Relaxed structures: IrO2

Shear strain was applied to IrO2 between [100] and [001]. The strain is the decrease of the right angle between them, in hundredths of a radian. Only the atoms relaxed in the strained cells.

IrO2 (P42/mnm), relaxed in optB88-vdW (CP2K):
{"group": "P4_2/mnm", "cell": {"a": 4.515, "c": 3.183}, "sites": [["Ir", "2a", 0, 0, 0], ["O", "4f", 0.1917, 0.8083, 0.5]]}

IrO2 (P42/mnm), +1.12% shear strain between [100] and [001], relaxed in r2SCAN+D3(BJ)-ATM (our DFT code):
{"group": "P2_1/c", "cell": {"a": 3.159, "b": 4.481, "c": 5.454, "beta": 124.76}, "sites": [["Ir", "2a", 0, 0, 0], ["O", "4e", 0.3106, 0.6913, 0.3086]]}

IrO2 (P42/mnm), +1.12% shear strain between [100] and [001], relaxed in SCAN+rVV10 (VASP):
{"group": "P2_1/c", "cell": {"a": 3.164, "b": 4.474, "c": 5.451, "beta": 124.84}, "sites": [["Ir", "2a", 0, 0, 0], ["O", "4e", 0.3098, 0.6903, 0.3078]]}

IrO2 (P42/mnm), +2.25% shear strain between [100] and [001], relaxed in r2SCAN+D3(BJ)-ATM (our DFT code):
{"group": "P2_1/c", "cell": {"a": 3.159, "b": 4.481, "c": 5.424, "beta": 124.32}, "sites": [["Ir", "2a", 0, 0, 0], ["O", "4e", 0.3125, 0.6912, 0.3085]]}

IrO2 (P42/mnm), +2.25% shear strain between [100] and [001], relaxed in SCAN+rVV10 (VASP):
{"group": "P2_1/c", "cell": {"a": 3.164, "b": 4.474, "c": 5.422, "beta": 124.4}, "sites": [["Ir", "2a", 0, 0, 0], ["O", "4e", 0.3117, 0.6902, 0.3077]]}

IrO2 (P42/mnm), +3.38% shear strain between [100] and [001], relaxed in WC (GPAW):
{"group": "P2_1/c", "cell": {"a": 3.155, "b": 4.471, "c": 5.385, "beta": 123.91}, "sites": [["Ir", "2a", 0, 0, 0], ["O", "4e", 0.3144, 0.691, 0.3083]]}

IrO2 (P42/mnm), +3.38% shear strain between [100] and [001], relaxed in r2SCAN+D3(BJ)-ATM (our DFT code):
{"group": "P2_1/c", "cell": {"a": 3.16, "b": 4.481, "c": 5.395, "beta": 123.89}, "sites": [["Ir", "2a", 0, 0, 0], ["O", "4e", 0.3143, 0.6911, 0.3083]]}

IrO2 (P42/mnm), +3.38% shear strain between [100] and [001], relaxed in SCAN+rVV10 (VASP):
{"group": "P2_1/c", "cell": {"a": 3.164, "b": 4.474, "c": 5.393, "beta": 123.97}, "sites": [["Ir", "2a", 0, 0, 0], ["O", "4e", 0.3135, 0.69, 0.3075]]}

IrO2 (P42/mnm), +3.38% shear strain between [100] and [001], relaxed in optB88-vdW (CP2K):
{"group": "P2_1/c", "cell": {"a": 3.183, "b": 4.515, "c": 5.436, "beta": 123.88}, "sites": [["Ir", "2a", 0, 0, 0], ["O", "4e", 0.3138, 0.6909, 0.3076]]}
